Tetragonal IrCu from first principles

This crystal was built from IrRh (I41/amd) by replacing Rh by Cu.

Structure relaxed by r2SCAN in our DFT code. Relaxed separately: PBEsol (our DFT code).

Computing times, on virtual CPUs of a shared AMD EPYC server
Method | k-points | One run
r2SCAN (our DFT code) | 13×13×13 | 47 s on 1 CPU
PBEsol (our DFT code) | 13×13×13 | 29 s on 1 CPU
MS-B86bl (VASP) | 13×13×13 | not given
LAK (VASP) | 13×13×13 | not given
HSE06 (our DFT code) | 11×11×11 | 30 s on 8 CPUs
HSE03 (our DFT code) | 11×11×11 | 29 s on 8 CPUs
One run is the wall time to compute the 4-atom cell from scratch, at fixed geometry with those k-points, plus any analysis of its bands, orbitals and charges, which differs between methods.

The plasma energy is the unscreened one, from the bands' slopes on the Fermi surface, which was sampled on a fine grid of its own, and not on the k-mesh. It is not the plasmon's energy, which is shifted by transitions between bands. Among metals that have been measured, Drude fits to optical data mostly come within 10% of such values for simple and noble metals. They are up to about 40% lower for transition metals and their compounds, and lower still for strongly correlated ones. The mean over directions is a root mean square. Spin-orbit coupling can matter with Ir: in tests on metals with 5d elements, it lowered the plasma energy by 5% typically and 17% at most. The resistivity is only the part that phonons cause in a perfect, ordered crystal, by the Boltzmann equation with harmonic phonons and no thermal expansion. In tests, half of 74 compounds measured 1.1 to 2 times r2SCAN's value, or 1.2 to 2.1 times PBEsol's, in part from their defects. A quarter measured more, carbides often several times as much, and a few about a third less than was computed. Spin-orbit coupling is left out, and can matter with Ir: in tests with Ta, W, Re, Ir and Pt, leaving it out put the resistivity 4 to 36% low. The mean over directions is the inverse of the mean conductivity, and is near a polycrystal's value.

The crystal is tetragonal (I41/amd). Its primitive cell in extended XYZ format, in Å:
4
Lattice="-1.8715 1.8715 3.7061 1.8715 -1.8715 3.7061 1.8715 1.8715 -3.7061" pbc="T T T"
Cu 1.871 0 1.853
Cu 0 0 3.706
Ir 0 0 0
Ir 0 1.871 1.853

Property | Method and value
Formation energy (eV/atom) | r2SCAN gives 0.140, PBEsol gives 0.165
Volume per atom (Å³) | r2SCAN gives 12.98, PBEsol gives 12.82
Resistivity from phonons at 300 K (mean over directions), in μΩ cm | r2SCAN gives 18.86, PBEsol gives 17.96
Drude plasma energy (mean over directions), in eV | r2SCAN gives 4.76, PBEsol gives 4.74

It has no band gap in r2SCAN, and the states at the Fermi level are mainly Ir d. It has none in HSE06 or HSE03 either.

At 0 K, r2SCAN finds no imaginary vibration in a supercell of 500 atoms. In r2SCAN it is unstable against its elements.